Relaxed structures: Sn2GePb

A uniaxial stress strained Sn2GePb along [0001]. Positive strain is tensile. The atoms and the rest of the lattice relaxed, so that the only stress is the imposed one.

Sn2GePb (P3m1), -1% uniaxial strain along [0001], relaxed in PBEsol (GPAW):
{"group": "P3m1", "cell": {"a": 4.507, "c": 7.427}, "sites": [["Ge", "1b", "1/3", "2/3", 0.5559], ["Pb", "1b", "1/3", "2/3", 0.9219], ["Sn", "1c", "2/3", "1/3", 0.0712], ["Sn", "1c", "2/3", "1/3", 0.4511]]}

Sn2GePb (P3m1), -2% uniaxial strain along [0001], relaxed in PBEsol (GPAW):
{"group": "P3m1", "cell": {"a": 4.521, "c": 7.352}, "sites": [["Ge", "1b", "1/3", "2/3", 0.5546], ["Pb", "1b", "1/3", "2/3", 0.9231], ["Sn", "1c", "2/3", "1/3", 0.0699], ["Sn", "1c", "2/3", "1/3", 0.4524]]}

Sn2GePb (P3m1), -3% uniaxial strain along [0001], relaxed in PBEsol (GPAW):
{"group": "P3m1", "cell": {"a": 4.536, "c": 7.277}, "sites": [["Ge", "1b", "1/3", "2/3", 0.553], ["Pb", "1b", "1/3", "2/3", 0.9243], ["Sn", "1c", "2/3", "1/3", 0.0687], ["Sn", "1c", "2/3", "1/3", 0.454]]}

Sn2GePb (P3m1), -3% uniaxial strain along [0001], other dimensions held, relaxed in PBEsol (GPAW):
{"group": "P3m1", "cell": {"a": 4.495, "c": 7.277}, "sites": [["Ge", "1b", "1/3", "2/3", 0.5537], ["Pb", "1b", "1/3", "2/3", 0.9232], ["Sn", "1c", "2/3", "1/3", 0.0698], ["Sn", "1c", "2/3", "1/3", 0.4532]]}
